Pd2AgRu (Fm-3m)

Pd2AgRu was built from Pt2AgCu (Fm-3m; itself made from Pt2CuZn by substitution) by replacing Pt by Pd, then replacing Cu by Ru.

Structure relaxed by PBEsol in the program VASP. Also run on that structure: r2SCAN (GPAW). Relaxed separately: the machine-learned potential PET-OMat-S and PBE (GPAW).

Computing times, on virtual CPUs of a shared server
Method | k-points | One run
PBEsol (VASP) | 10×10×10 | not given
PBE (GPAW) | 10×10×10 | 2.3 min on 2 CPUs
r2SCAN (GPAW) | 10×10×10 | 5 min on 6 CPUs
PET-OMat-S | n/a | under 1 s on 1 CPU
One run is the wall time to compute the 4-atom cell from scratch, at fixed geometry with those k-points, plus any analysis of its bands, orbitals and charges, which differs between methods.

A machine-learned potential finds that this structure, once disturbed, distorts and gains at least 69 meV per atom. The density of states is a broadened average over interpolated bands, and can be 20% or more from the value at the Fermi level itself. The Fermi velocity is from interpolated bands, which at times puts it 10 to 20% too low. Bulk Pd2AgRu was computed with parallel spins. At its relaxed geometry under PBEsol, the lower of two antiparallel starts ends about 45 meV per magnetic atom higher, and no other order was tried.

The crystal is cubic (Fm-3m). Its primitive cell in fractional coordinates:
a, b, c = 4.404, 4.404, 4.404 Å; α, β, γ = 60°, 60°, 60°
Ru 0 0 0
Ag 0.5 0.5 0.5
Pd 0.75 0.75 0.75
Pd 0.25 0.25 0.25

Property | PBEsol | PET-OMat-S | r2SCAN | PBE
Formation energy (eV/atom) | 0.394 | 0.342 | n/a | 0.349
Spin moment per atom (μB) | 0.65 | n/a | 0.79 | 0.72
Volume per atom (Å³) | 15.10 | 15.94 | n/a | 15.95
Density of states at E_F (states/eV per atom) | 1.05 | n/a | 0.73 | 0.97
Highest phonon at Γ (cm⁻¹) | 193 | 175 | n/a | n/a
Mean Fermi velocity (10⁵ m/s) | 2.3 | n/a | 3.0 | 2.1

It has no band gap in PBEsol, and the states at the Fermi level are mainly Ru d and Pd d.

At 0 K, PBEsol finds it unstable against strain, though PBEsol in the program GPAW finds no imaginary vibration at the zone centre. In PBEsol it is unstable against its elements.